Computed properties of GaAl5PAs5 (Pm)

The starting structure is that of AlAs (F-43m), with 1/6 of the Al replaced by Ga and 1/6 of the As replaced by P in one ordered arrangement.

PBE: plane-wave DFT (VASP), gave the structure
G0W0@PBE: many-body GW (VASP), at the PBE geometry
PET-OMat-S: machine-learned potential, relaxed for itself

Computing times, on virtual CPUs of a shared server
Method | k-points | One run
PBE (VASP) | 4×7×3 | not given
r2SCAN+D3(BJ) (GPAW) | 4×7×3 | 8.7 min on 2 CPUs
HSE06@PBE (GPAW) | 2×4×2 | 2.7 min on 2 CPUs
G0W0@PBE (VASP) | 2×3×1 | not given
PET-OMat-S | n/a | under 1 s on 1 CPU
One run is the wall time to compute the 12-atom cell from scratch, at fixed geometry with those k-points, plus any analysis of its bands, orbitals and charges, which differs between methods.

The G0W0@PBE k-mesh misses a band edge, which was reached by a step of 0.63 eV along the PBE bands. The formation energy's elemental references include orthorhombic P.

Property | Method and value
Band gap (eV) | PBE gives 1.36, G0W0@PBE gives 1.87
Formation energy (eV/atom) | PBE gives −0.483, PET-OMat-S gives −0.477
Volume per atom (Å³) | PBE gives 23.10, PET-OMat-S gives 23.10
Bulk modulus (GPa) | PET-OMat-S gives 68
Harmonic-mean electron mass (m_e) | PBE gives 0.327
Harmonic-mean hole mass (m_e) | PBE gives 0.22

In PBE the gap is indirect; the valence edge is mainly As p; the conduction edge is mainly Al p and As s.

At 0 K, PET-OMat-S finds no imaginary vibration in a supercell of 48 atoms.

The crystal is monoclinic (Pm). Its primitive cell in extended XYZ format, in Å:
12
Lattice="-6.9754 0 0.0014 0 4.029 0 0.002 0 -9.8634" pbc="T T T"
Al 0.001 0 -9.793
Al -3.49 2.014 -0.003
Al -4.658 0 -3.303
Al -5.861 2.014 -6.62
Al -2.272 0 -6.601
P -6.97 0 -7.391
Ga -1.153 2.014 -3.268
As -1.152 2.014 -0.781
As -4.665 0 -0.823
As -5.813 2.014 -4.144
As -2.321 0 -4.119
As -3.488 2.014 -7.394

Ga has 4 As at 2.48 to 2.49 Å.